W6AlSiC4 (P-6m2)

This crystal was modelled from Ti6AlSiC4 (P-6m2; itself made from Ti3C2Si by substitution) by replacing Ti by W.

The geometry is from PBEsol (VASP, 520 eV cutoff) under symmetry constraints. Values from the machine-learned potential PET-OMat-S follow a separate relaxation.

Computing times, on virtual CPUs of a shared server
Method | k-points | One run
PBEsol (VASP) | 11×11×2 | 3.2 min on 4 CPUs
r2SCAN (VASP) | 11×11×2 | 8.2 min on 4 CPUs
PET-OMat-S | n/a | under 1 s on 1 CPU
One run is the wall time to compute the 12-atom cell from scratch, at fixed geometry with those k-points, plus any analysis of its bands, orbitals and charges, which differs between methods.

The density of states is a broadened average over interpolated bands, and can be 20% or more from the value at the Fermi level itself. The formation energy's elemental references include diamond-cubic C.

Method | Formation energy (eV/atom) | Volume per atom (Å³) | Bulk modulus (GPa) | Density of states within 0.4 eV of E_F (states/eV per atom)
PBEsol | 0.097 | 12.09 | n/a | 0.61
PET-OMat-S | 0.101 | 12.32 | 251 | n/a

It has no band gap in PBEsol, and the states at the Fermi level are mainly W d.

At 0 K, PET-OMat-S finds it unstable, with imaginary vibration in a supercell of 48 atoms (down to 38i cm⁻¹). In PBEsol it is unstable against its elements.

The crystal is hexagonal (P-6m2). Its primitive cell in extended XYZ format, in Å:
12
Lattice="1.5285 2.6475 0 -3.0571 0 0 0 0 17.9323" pbc="T T T"
C -1.529 0.882 3.087
C 0 1.765 12.286
C -1.529 0.882 14.846
C 0 1.765 5.646
Al 0 0 8.966
Si 0 0 0
W 0 1.765 1.904
W -1.529 0.882 11.148
W -1.529 0.882 6.785
W 0 1.765 16.028
W 0 0 4.348
W 0 0 13.584